Relaxed structures: InAl5P3As3

One point defect at a time was put into InAl5P3As3: In-on-Al antisite (site 3 of 5); P vacancy (site 2 of 3); P-on-As antisite (site 1 of 3). The perfect cell has 36 atoms. Its lattice was held, and the atoms relaxed.

InAl5P3As3 (P3m1), relaxed in PBEsol (GPAW):
{"group": "P3m1", "cell": {"a": 3.681, "c": 18.169}, "sites": [["Al", "1a", 0, 0, 0.3415], ["Al", "1a", 0, 0, 0.5089], ["Al", "1a", 0, 0, 0.6649], ["Al", "1a", 0, 0, 0.821], ["Al", "1a", 0, 0, 0.9883], ["As", "1b", "1/3", "2/3", 0.0706], ["As", "1b", "1/3", "2/3", 0.4268], ["As", "1c", "2/3", "1/3", 0.9054], ["In", "1a", 0, 0, 0.1729], ["P", "1b", "1/3", "2/3", 0.7441], ["P", "1c", "2/3", "1/3", 0.2683], ["P", "1c", "2/3", "1/3", 0.5874]]}

A neutral In-on-Al antisite (site 3 of 5) in InAl5P3As3 (P3m1), 36-atom cell, relaxed in r2SCAN (VASP):
{"group": "P31m", "cell": {"a": 6.412, "c": 18.029}, "sites": [["Al", "1a", 0, 0, 0.0119], ["Al", "1a", 0, 0, 0.176], ["Al", "1a", 0, 0, 0.3319], ["Al", "1a", 0, 0, 0.6604], ["Al", "2b", "1/3", "2/3", 0.0117], ["Al", "2b", "1/3", "2/3", 0.1765], ["Al", "2b", "1/3", "2/3", 0.3315], ["Al", "2b", "1/3", "2/3", 0.4901], ["Al", "2b", "1/3", "2/3", 0.6626], ["As", "3c", 0, 0.3343, 0.094], ["As", "3c", 0, 0.6509, 0.5774], ["As", "3c", 0, 0.6668, 0.9314], ["In", "1a", 0, 0, 0.4928], ["In", "1a", 0, 0, 0.8302], ["In", "2b", "1/3", "2/3", 0.8306], ["P", "3c", 0, 0.3311, 0.7346], ["P", "3c", 0, 0.3451, 0.4071], ["P", "3c", 0, 0.6688, 0.2526]]}

A neutral In-on-Al antisite (site 3 of 5) in InAl5P3As3 (P3m1), 36-atom cell, relaxed in PBEsol (GPAW):
{"group": "P31m", "cell": {"a": 6.377, "c": 18.169}, "sites": [["Al", "1a", 0, 0, 0.0122], ["Al", "1a", 0, 0, 0.1767], ["Al", "1a", 0, 0, 0.3324], ["Al", "1a", 0, 0, 0.6606], ["Al", "2b", "1/3", "2/3", 0.0119], ["Al", "2b", "1/3", "2/3", 0.1765], ["Al", "2b", "1/3", "2/3", 0.3306], ["Al", "2b", "1/3", "2/3", 0.4881], ["Al", "2b", "1/3", "2/3", 0.6646], ["As", "3c", 0, 0.3336, 0.0937], ["As", "3c", 0, 0.6486, 0.5776], ["As", "3c", 0, 0.6672, 0.9306], ["In", "1a", 0, 0, 0.4927], ["In", "1a", 0, 0, 0.8298], ["In", "2b", "1/3", "2/3", 0.8306], ["P", "3c", 0, 0.3303, 0.7353], ["P", "3c", 0, 0.344, 0.4072], ["P", "3c", 0, 0.6683, 0.2526]]}

A neutral P vacancy (site 2 of 3) in InAl5P3As3 (P3m1), 36-atom cell, relaxed in r2SCAN (VASP):
{"group": "P31m", "cell": {"a": 6.412, "c": 18.029}, "sites": [["Al", "3c", 0, 0.6409, 0.3285], ["Al", "3c", 0, 0.6417, 0.4973], ["Al", "3c", 0, 0.664, 0.0078], ["Al", "3c", 0, 0.6739, 0.6628], ["Al", "3c", 0, 0.6777, 0.1721], ["As", "1a", 0, 0, 0.0917], ["As", "2b", "1/3", "2/3", 0.0995], ["As", "3c", 0, 0.3165, 0.5675], ["As", "3c", 0, 0.3328, 0.9325], ["In", "3c", 0, 0.6631, 0.8312], ["P", "1a", 0, 0, 0.7338], ["P", "2b", "1/3", "2/3", 0.4125], ["P", "2b", "1/3", "2/3", 0.7269], ["P", "3c", 0, 0.316, 0.2618]]}

A neutral P vacancy (site 2 of 3) in InAl5P3As3 (P3m1), 36-atom cell, relaxed in PBEsol (GPAW):
{"group": "P31m", "cell": {"a": 6.377, "c": 18.169}, "sites": [["Al", "3c", 0, 0.6489, 0.4956], ["Al", "3c", 0, 0.6489, 0.331], ["Al", "3c", 0, 0.6647, 0.01], ["Al", "3c", 0, 0.6707, 0.6611], ["Al", "3c", 0, 0.6725, 0.175], ["As", "1a", 0, 0, 0.0928], ["As", "2b", "1/3", "2/3", 0.0973], ["As", "3c", 0, 0.3214, 0.5693], ["As", "3c", 0, 0.3327, 0.9304], ["In", "3c", 0, 0.6641, 0.8285], ["P", "1a", 0, 0, 0.7331], ["P", "2b", "1/3", "2/3", 0.4131], ["P", "2b", "1/3", "2/3", 0.7288], ["P", "3c", 0, 0.3219, 0.2602]]}

A neutral P-on-As antisite (site 1 of 3) in InAl5P3As3 (P3m1), 36-atom cell, relaxed in r2SCAN (VASP):
{"group": "P31m", "cell": {"a": 6.412, "c": 18.029}, "sites": [["Al", "3c", 0, 0.6658, 0.6577], ["Al", "3c", 0, 0.666, 0.4913], ["Al", "3c", 0, 0.6684, 0.3344], ["Al", "3c", 0, 0.6765, 0.1774], ["Al", "3c", 0, 0.6767, 0.014], ["As", "2b", "1/3", "2/3", 0.0954], ["As", "3c", 0, 0.3334, 0.5724], ["As", "3c", 0, 0.3354, 0.9312], ["In", "3c", 0, 0.6698, 0.8281], ["P", "1a", 0, 0, 0.095], ["P", "1a", 0, 0, 0.4126], ["P", "1a", 0, 0, 0.7303], ["P", "2b", "1/3", "2/3", 0.4115], ["P", "2b", "1/3", "2/3", 0.7319], ["P", "3c", 0, 0.3336, 0.255]]}

A neutral P-on-As antisite (site 1 of 3) in InAl5P3As3 (P3m1), 36-atom cell, relaxed in PBEsol (GPAW):
{"group": "P31m", "cell": {"a": 6.377, "c": 18.169}, "sites": [["Al", "3c", 0, 0.6653, 0.6592], ["Al", "3c", 0, 0.6657, 0.4902], ["Al", "3c", 0, 0.6686, 0.3336], ["Al", "3c", 0, 0.6762, 0.1772], ["Al", "3c", 0, 0.6776, 0.0139], ["As", "2b", "1/3", "2/3", 0.0948], ["As", "3c", 0, 0.3332, 0.5732], ["As", "3c", 0, 0.3365, 0.9307], ["In", "3c", 0, 0.6703, 0.8283], ["P", "1a", 0, 0, 0.0949], ["P", "1a", 0, 0, 0.4125], ["P", "1a", 0, 0, 0.7312], ["P", "2b", "1/3", "2/3", 0.4115], ["P", "2b", "1/3", "2/3", 0.733], ["P", "3c", 0, 0.3344, 0.2547]]}
